Magnetic moments of MgPdMnO4 (Imma)

The starting structure is that of Mg2PtO4 (Imma), with the Mg on one of its sites replaced by Mn, and Pt replaced by Pd.

Method
VASP relaxed the atoms and the lattice in PBE+U, with PBE PAW potentials (O, Mg, Mn_pv, Pd), a 520 eV cutoff, Gaussian smearing of 0.05 eV, U = 3.9 eV on Mn d and 5×5×5 k-points along the computed cell's own vectors. r2SCAN was run once at that geometry, with no U, from the same starting spins. The spins are collinear and spin–orbit coupling is left out, so no moment has an orbital part. An atom's moment is the part within a sphere round it, so the atoms' moments needn't add up to the cell's. In a test, such moments on V to Ni lay typically 0.2 to 0.4 μB from measured ordered moments. In a test, a search of spin orders like the one below ended with antiparallel spins for three in four known antiferromagnets, and with parallel ones for seven in eight ferromagnets.

Computing times, on virtual CPUs of a shared Intel Xeon server
Method | k-points | Work | Runs | Total CPU time
PBE+U (VASP) | 5×5×5 | 1 cell of 14 atoms, relaxed | 8 | 86 min
r2SCAN (VASP) | 5×5×5 | 1 cell of 14 atoms, fixed geometry | 1 | 18 min
A total includes any relaxation, mostly from another method's geometry, and further runs for band edges, spin states, other properties or references, whose cells and meshes can differ.

The PBE+U formation energy is against the pure elements, each relaxed by the same method but with no U on Mn. It includes the fitted corrections of Wang et al. (2021) that the Materials Project uses: −0.687 eV for each O and −1.668 eV for each Mn. In a test on known compounds, such values lay typically 0.05 eV per atom from measured enthalpies, and over 0.18 in one case of ten. It doesn't show whether the crystal is stable against other compounds.

Structure
The crystal is orthorhombic (Imma). Its 14-atom cell in POSCAR format:
MgPdMnO4
1.0
-3.0325 3.0951 4.3377
3.0325 -3.0951 4.3377
3.0325 3.0951 -4.3377
O Mg Mn Pd
8 2 2 2
Direct
0.2457 0.2736 0.5279
0.2457 0.7178 0.9721
0.2408 0.2657 0.9751
0.7906 0.2657 0.5249
0.2094 0.7343 0.4751
0.7543 0.2822 0.0279
0.7592 0.7343 0.0249
0.7543 0.7264 0.4721
0 0 0.5
0 0.5 0
0.6068 0.8568 0.75
0.3932 0.1432 0.25
0.5 0.5 0
0 0.5 0.5

Spin moments in μB, in the same order of atoms:
PBE+U: 0.04 0.04 0.00 0.00 0.00 −0.04 0.00 −0.04 0.00 0.00 4.49 −4.49 0.00 0.00
r2SCAN: 0.04 0.04 −0.01 −0.01 0.01 −0.04 0.01 −0.04 0.00 0.00 4.32 −4.32 0.00 0.00

Results
Net spin moment of the 14-atom cell: PBE+U gives 0.00 μB, r2SCAN gives 0.00 μB
Formation energy: PBE+U gives −1.890 eV/atom
Volume: PBE+U gives 11.63 Å³ per atom

In PBE+U the state given has antiparallel spins that cancel, and a gap at the computed k-points. Its spins started with sizes of 5 μB on Mn. The crystal was first relaxed from a start with parallel spins, and two other patterns of signs were then tried at that geometry. The lower lay 26 meV per atom of Mn below the first state, so it was relaxed in its turn and is the one given. The first had parallel spins, with a net moment of 10.00 μB for this cell. An order that wasn't tried may lie lower. The relaxation kept the symmetry of the atoms and their starting spins. Any distortions of under 0.02 Å were then averaged out.